Relaxed structures: In4AsSb3

One point defect at a time was put into In4AsSb3: In vacancy (site 4 of 4); Sb vacancy (site 3 of 3). The perfect cell has 32 atoms. Its lattice was held, and the atoms relaxed.

A neutral In vacancy (site 4 of 4) in In4AsSb3 (R3m), 32-atom cell, relaxed in PBEsol (VASP):
{"group": "R3m", "cell": {"a": 9.076, "c": 44.454}, "sites": [["As", "3a", 0, 0, 0.3037], ["As", "9b", 0.0014, 0.5007, 0.3117], ["In", "3a", 0, 0, 0.5021], ["In", "3a", 0, 0, 0.75], ["In", "3a", 0, 0, 0.9949], ["In", "9b", 0.0118, 0.5059, 0.9938], ["In", "9b", 0.1668, 0.3336, 0.0825], ["In", "9b", 0.168, 0.336, 0.8386], ["In", "9b", 0.1734, 0.3468, 0.5847], ["Sb", "3a", 0, 0, 0.0595], ["Sb", "3a", 0, 0, 0.5655], ["Sb", "3a", 0, 0, 0.8148], ["Sb", "9b", 0, 0.5, 0.0591], ["Sb", "9b", 0.0027, 0.5013, 0.8129], ["Sb", "9b", 0.1924, 0.3848, 0.902]]}

A neutral Sb vacancy (site 3 of 3) in In4AsSb3 (R3m), 32-atom cell, relaxed in PBEsol (VASP):
{"group": "R3m", "cell": {"a": 9.076, "c": 44.454}, "sites": [["As", "3a", 0, 0, 0.8127], ["As", "9b", 0.0032, 0.5016, 0.8104], ["In", "3a", 0, 0, 0.0243], ["In", "3a", 0, 0, 0.2499], ["In", "3a", 0, 0, 0.496], ["In", "3a", 0, 0, 0.7534], ["In", "9b", 0.0012, 0.5006, 0.7502], ["In", "9b", 0.1673, 0.3346, 0.8292], ["In", "9b", 0.1695, 0.3389, 0.5841], ["In", "9b", 0.1731, 0.3462, 0.3309], ["Sb", "3a", 0, 0, 0.3131], ["Sb", "3a", 0, 0, 0.5623], ["Sb", "9b", 0.1671, 0.3342, 0.8933], ["Sb", "9b", 0.1694, 0.3389, 0.395], ["Sb", "9b", 0.1832, 0.3664, 0.6482]]}
